Relaxed structures: Be4Cd11GaSe16

A second Ga atom was put on Cd sites at different distances from the first, in Ga-doped BeCd3Se4. All runs used one cell of 32 atoms, in which the atoms and the lattice relaxed.

Be4Cd11GaSe16 (I-42m), relaxed in r2SCAN:
{"group": "I-42m", "cell": {"a": 11.746, "c": 11.792}, "sites": [["Be", "8i", 0.2491, 0.2491, 0.4979], ["Cd", "2a", 0, 0, 0], ["Cd", "4c", 0, 0.5, 0], ["Cd", "16j", 0.0003, 0.2489, 0.2493], ["Ga", "2b", 0, 0, 0.5], ["Se", "8i", 0.1336, 0.1336, 0.6086], ["Se", "8i", 0.1397, 0.1397, 0.1106], ["Se", "16j", 0.1379, 0.3616, 0.3873]]}

Be4Cd11GaSe16 (I-42m), relaxed in PBEsol:
{"group": "I-42m", "cell": {"a": 11.649, "c": 11.704}, "sites": [["Be", "8i", 0.2486, 0.2486, 0.4977], ["Cd", "2a", 0, 0, 0], ["Cd", "4c", 0, 0.5, 0], ["Cd", "16j", 0.0006, 0.2488, 0.249], ["Ga", "2b", 0, 0, 0.5], ["Se", "8i", 0.1331, 0.1331, 0.6087], ["Se", "8i", 0.14, 0.14, 0.1102], ["Se", "16j", 0.1378, 0.3616, 0.3872]]}

Be2Cd5GaSe8 (P1), close pair, relaxed in r2SCAN:
32
Lattice="6.0438 5.889 5.7553 -5.9322 5.7469 -5.7233 -6.0525 -5.8569 5.7337" pbc="T T T"
Se -4.624 4.442 -1.304
Se -1.491 1.439 -1.033
Be -0.114 0.052 -0.004
Cd -8.884 2.82 0.013
Cd -2.872 8.646 0.041
Ga -3.724 3.471 0.902
Se -4.785 1.113 1.094
Se -0.991 4.434 1.263
Se -1.223 10.272 1.315
Se 1.382 1.385 1.398
Cd -3.002 0.05 2.715
Cd -2.983 5.593 2.735
Ga 0.133 2.955 2.778
Cd -5.944 2.828 2.869
Cd 0.098 8.61 2.911
Cd -6.068 -3.074 3.025
Cd -8.893 -0.121 2.959
Se -1.28 1.504 4.211
Se 1.374 4.389 4.315
Se -4.531 -1.339 4.359
Se -1.381 6.992 4.381
Se -7.224 1.193 4.52
Se -4.7 4.557 4.503
Be 0.012 0.101 5.605
Cd -2.992 2.968 5.704
Be -0.071 5.675 5.661
Be -5.737 -0.082 5.772
Se -1.315 -1.23 6.95
Se -4.48 1.273 7.035
Se 1.314 1.346 6.984
Se -1.303 4.426 7.058
Cd -2.831 0.059 8.728

Be2Cd5GaSe8 (P1), close pair, relaxed in PBEsol:
32
Lattice="5.9879 5.8536 5.7105 -5.8684 5.7074 -5.6828 -5.988 -5.826 5.6845" pbc="T T T"
Se -4.567 4.419 -1.304
Se -1.5 1.451 -0.997
Be -0.102 0.067 0.003
Cd -8.789 2.806 0.012
Cd -2.836 8.591 0.036
Ga -3.668 3.463 0.912
Se -4.715 1.087 1.064
Se -1.009 4.408 1.234
Se -1.191 10.201 1.293
Se 1.369 1.36 1.364
Cd -2.969 0.034 2.693
Cd -2.927 5.594 2.735
Cd -5.856 2.786 2.818
Ga 0.123 2.925 2.752
Cd -8.792 -0.126 2.921
Cd 0.116 8.56 2.886
Cd -6.013 -3.076 3.002
Se -1.28 1.478 4.189
Se -4.493 -1.343 4.317
Se 1.369 4.365 4.277
Se -4.646 4.525 4.44
Se -1.342 6.956 4.358
Se -7.139 1.184 4.469
Be 0.007 0.098 5.552
Be -0.053 5.611 5.612
Be -5.681 -0.079 5.711
Cd -2.971 2.947 5.654
Se -1.291 -1.226 6.898
Se 1.306 1.331 6.929
Se -4.426 1.247 6.977
Se -1.281 4.378 6.998
Cd -2.783 0.058 8.665

Be2Cd5GaSe8 (I222), far pair, relaxed in r2SCAN:
{"group": "I222", "cell": {"a": 11.676, "b": 11.817, "c": 11.847}, "sites": [["Be", "8k", 0.0121, 0.2437, 0.7549], ["Cd", "2a", 0, 0, 0], ["Cd", "2d", 0, 0.5, 0], ["Cd", "8k", 0.2437, 0.4987, 0.2468], ["Cd", "8k", 0.2481, 0.2478, 0.5036], ["Ga", "2b", 0, 0.5, 0.5], ["Ga", "2c", 0, 0, 0.5], ["Se", "8k", 0.1059, 0.357, 0.1392], ["Se", "8k", 0.1062, 0.1254, 0.372], ["Se", "8k", 0.1163, 0.3532, 0.6474], ["Se", "8k", 0.119, 0.1332, 0.866]]}

Be2Cd5GaSe8 (I222), far pair, relaxed in PBEsol:
{"group": "I222", "cell": {"a": 11.609, "b": 11.7, "c": 11.722}, "sites": [["Be", "8k", 0.0094, 0.2429, 0.7521], ["Cd", "2a", 0, 0, 0], ["Cd", "2d", 0, 0.5, 0], ["Cd", "8k", 0.2443, 0.4988, 0.2475], ["Cd", "8k", 0.2493, 0.2482, 0.5033], ["Ga", "2b", 0, 0.5, 0.5], ["Ga", "2c", 0, 0, 0.5], ["Se", "8k", 0.106, 0.3574, 0.1399], ["Se", "8k", 0.1069, 0.1273, 0.3704], ["Se", "8k", 0.1149, 0.3553, 0.6446], ["Se", "8k", 0.1179, 0.134, 0.865]]}
